Relaxed structures: CdSnGe2O7

One point defect at a time was put into CdSnGe2O7: O vacancy (site 1 of 4); Sn-on-Cd antisite. The perfect cell has 44 atoms. Its lattice was held, and the atoms relaxed.

CdSnGe2O7 (Imma), relaxed in HSE06:
{"group": "Imma", "cell": {"a": 6.653, "b": 7.021, "c": 9.896}, "sites": [["Cd", "4c", 0.25, 0.25, 0.25], ["Ge", "4a", 0, 0, 0], ["Ge", "4d", 0.25, 0.25, 0.75], ["O", "4e", 0, 0.25, 0.0753], ["O", "4e", 0, 0.25, 0.4027], ["O", "4e", 0, 0.25, 0.6861], ["O", "16j", 0.2183, 0.0531, 0.8816], ["Sn", "4b", 0, 0, 0.5]]}

CdSnGe2O7 (Imma), relaxed in PBEsol:
{"group": "Imma", "cell": {"a": 6.709, "b": 7.033, "c": 9.911}, "sites": [["Cd", "4c", 0.25, 0.25, 0.25], ["Ge", "4a", 0, 0, 0], ["Ge", "4d", 0.25, 0.25, 0.75], ["O", "4e", 0, 0.25, 0.0766], ["O", "4e", 0, 0.25, 0.3996], ["O", "4e", 0, 0.25, 0.6824], ["O", "16j", 0.2175, 0.0521, 0.8809], ["Sn", "4b", 0, 0, 0.5]]}

A neutral O vacancy (site 1 of 4) in CdSnGe2O7 (Imma), 44-atom cell, relaxed in HSE06:
{"group": "Pmm2", "cell": {"a": 6.653, "b": 7.021, "c": 9.896}, "sites": [["Cd", "2e", 0.2452, 0, 0.4964], ["Cd", "2f", 0.2474, 0.5, 0.003], ["Ge", "2e", 0.2508, 0, 0.9978], ["Ge", "2f", 0.2492, 0.5, 0.5013], ["Ge", "2g", 0, 0.2516, 0.7494], ["Ge", "2h", 0.5, 0.2494, 0.2497], ["O", "1a", 0, 0, 0.06], ["O", "1a", 0, 0, 0.6681], ["O", "1b", 0, 0.5, 0.16], ["O", "1b", 0, 0.5, 0.4394], ["O", "1b", 0, 0.5, 0.8261], ["O", "1c", 0.5, 0, 0.3256], ["O", "1c", 0.5, 0, 0.6492], ["O", "1c", 0.5, 0, 0.9313], ["O", "1d", 0.5, 0.5, 0.178], ["O", "1d", 0.5, 0.5, 0.5641], ["O", "1d", 0.5, 0.5, 0.8488], ["O", "4i", 0.2171, 0.1961, 0.8671], ["O", "4i", 0.2186, 0.3035, 0.6322], ["O", "4i", 0.2831, 0.299, 0.371], ["O", "4i", 0.2849, 0.1957, 0.13], ["Sn", "2g", 0, 0.2381, 0.2516], ["Sn", "2h", 0.5, 0.2495, 0.7497]]}

A neutral O vacancy (site 1 of 4) in CdSnGe2O7 (Imma), 44-atom cell, relaxed in PBEsol:
{"group": "Pmm2", "cell": {"a": 6.709, "b": 7.033, "c": 9.911}, "sites": [["Cd", "2e", 0.2447, 0, 0.4965], ["Cd", "2f", 0.2474, 0.5, 0.0029], ["Ge", "2e", 0.2507, 0, 0.998], ["Ge", "2f", 0.249, 0.5, 0.5015], ["Ge", "2g", 0, 0.2518, 0.7495], ["Ge", "2h", 0.5, 0.2492, 0.2495], ["O", "1a", 0, 0, 0.0634], ["O", "1a", 0, 0, 0.6664], ["O", "1b", 0, 0.5, 0.1567], ["O", "1b", 0, 0.5, 0.4354], ["O", "1b", 0, 0.5, 0.8275], ["O", "1c", 0.5, 0, 0.3271], ["O", "1c", 0.5, 0, 0.6459], ["O", "1c", 0.5, 0, 0.9278], ["O", "1d", 0.5, 0.5, 0.177], ["O", "1d", 0.5, 0.5, 0.5681], ["O", "1d", 0.5, 0.5, 0.8521], ["O", "4i", 0.2163, 0.197, 0.8677], ["O", "4i", 0.2175, 0.3024, 0.6314], ["O", "4i", 0.2843, 0.298, 0.3721], ["O", "4i", 0.2859, 0.1968, 0.1293], ["Sn", "2g", 0, 0.2395, 0.2523], ["Sn", "2h", 0.5, 0.2493, 0.7498]]}

A neutral O vacancy (site 1 of 4) in CdSnGe2O7 (Imma), 44-atom cell, relaxed in r2SCAN:
{"group": "Pmm2", "cell": {"a": 6.677, "b": 7.027, "c": 9.906}, "sites": [["Cd", "2e", 0.2448, 0, 0.4964], ["Cd", "2f", 0.2473, 0.5, 0.0029], ["Ge", "2e", 0.2507, 0, 0.9979], ["Ge", "2f", 0.2491, 0.5, 0.5014], ["Ge", "2g", 0, 0.2516, 0.7495], ["Ge", "2h", 0.5, 0.2494, 0.2495], ["O", "1a", 0, 0, 0.0606], ["O", "1a", 0, 0, 0.6685], ["O", "1b", 0, 0.5, 0.1595], ["O", "1b", 0, 0.5, 0.4385], ["O", "1b", 0, 0.5, 0.826], ["O", "1c", 0.5, 0, 0.3256], ["O", "1c", 0.5, 0, 0.6482], ["O", "1c", 0.5, 0, 0.9305], ["O", "1d", 0.5, 0.5, 0.1778], ["O", "1d", 0.5, 0.5, 0.5653], ["O", "1d", 0.5, 0.5, 0.8496], ["O", "4i", 0.2164, 0.1964, 0.8675], ["O", "4i", 0.2176, 0.3031, 0.6317], ["O", "4i", 0.2844, 0.2992, 0.3714], ["O", "4i", 0.2858, 0.196, 0.1296], ["Sn", "2g", 0, 0.2385, 0.2521], ["Sn", "2h", 0.5, 0.2494, 0.7497]]}

A neutral Sn-on-Cd antisite in CdSnGe2O7 (Imma), 44-atom cell, relaxed in HSE06:
{"group": "P2/m", "cell": {"a": 6.653, "b": 7.021, "c": 9.896, "beta": 90.0}, "sites": [["Cd", "1b", 0, 0.5, 0], ["Cd", "1e", 0.5, 0.5, 0], ["Cd", "1g", 0.5, 0, 0.5], ["Ge", "1a", 0, 0, 0], ["Ge", "1d", 0.5, 0, 0], ["Ge", "1f", 0, 0.5, 0.5], ["Ge", "1h", 0.5, 0.5, 0.5], ["Ge", "4o", 0.2503, 0.2514, 0.7522], ["O", "2m", 0.2503, 0, 0.0623], ["O", "2m", 0.253, 0, 0.6814], ["O", "2m", 0.2597, 0, 0.3405], ["O", "2n", 0.25, 0.5, 0.4354], ["O", "2n", 0.2502, 0.5, 0.151], ["O", "2n", 0.2505, 0.5, 0.8276], ["O", "4o", 0.0302, 0.1973, 0.8688], ["O", "4o", 0.0327, 0.3055, 0.6336], ["O", "4o", 0.4668, 0.3036, 0.6319], ["O", "4o", 0.4687, 0.1986, 0.8698], ["Sn", "1c", 0, 0, 0.5], ["Sn", "4o", 0.253, 0.2509, 0.247]]}

A neutral Sn-on-Cd antisite in CdSnGe2O7 (Imma), 44-atom cell, relaxed in PBEsol:
{"group": "P2/m", "cell": {"a": 6.709, "b": 7.033, "c": 9.911, "beta": 90.0}, "sites": [["Cd", "1b", 0, 0.5, 0], ["Cd", "1e", 0.5, 0.5, 0], ["Cd", "1g", 0.5, 0, 0.5], ["Ge", "1a", 0, 0, 0], ["Ge", "1d", 0.5, 0, 0], ["Ge", "1f", 0, 0.5, 0.5], ["Ge", "1h", 0.5, 0.5, 0.5], ["Ge", "4o", 0.2493, 0.252, 0.7514], ["O", "2m", 0.2465, 0, 0.6748], ["O", "2m", 0.2492, 0, 0.3491], ["O", "2m", 0.2506, 0, 0.0684], ["O", "2n", 0.2494, 0.5, 0.8273], ["O", "2n", 0.25, 0.5, 0.4305], ["O", "2n", 0.2508, 0.5, 0.1466], ["O", "4o", 0.0324, 0.1978, 0.8692], ["O", "4o", 0.0348, 0.3013, 0.63], ["O", "4o", 0.4649, 0.1977, 0.8699], ["O", "4o", 0.465, 0.3016, 0.6307], ["Sn", "1c", 0, 0, 0.5], ["Sn", "4o", 0.2546, 0.2507, 0.2468]]}

A neutral Sn-on-Cd antisite in CdSnGe2O7 (Imma), 44-atom cell, relaxed in r2SCAN:
{"group": "P2/m", "cell": {"a": 6.677, "b": 7.027, "c": 9.906, "beta": 90.0}, "sites": [["Cd", "1b", 0, 0.5, 0], ["Cd", "1e", 0.5, 0.5, 0], ["Cd", "1g", 0.5, 0, 0.5], ["Ge", "1a", 0, 0, 0], ["Ge", "1d", 0.5, 0, 0], ["Ge", "1f", 0, 0.5, 0.5], ["Ge", "1h", 0.5, 0.5, 0.5], ["Ge", "4o", 0.2501, 0.2515, 0.752], ["O", "2m", 0.2503, 0, 0.0637], ["O", "2m", 0.2513, 0, 0.6802], ["O", "2m", 0.2566, 0, 0.3426], ["O", "2n", 0.25, 0.5, 0.4343], ["O", "2n", 0.2503, 0.5, 0.1498], ["O", "2n", 0.2504, 0.5, 0.8273], ["O", "4o", 0.0314, 0.1974, 0.8692], ["O", "4o", 0.0338, 0.3048, 0.6326], ["O", "4o", 0.4658, 0.303, 0.6313], ["O", "4o", 0.4673, 0.1983, 0.87], ["Sn", "1c", 0, 0, 0.5], ["Sn", "4o", 0.2532, 0.2509, 0.247]]}
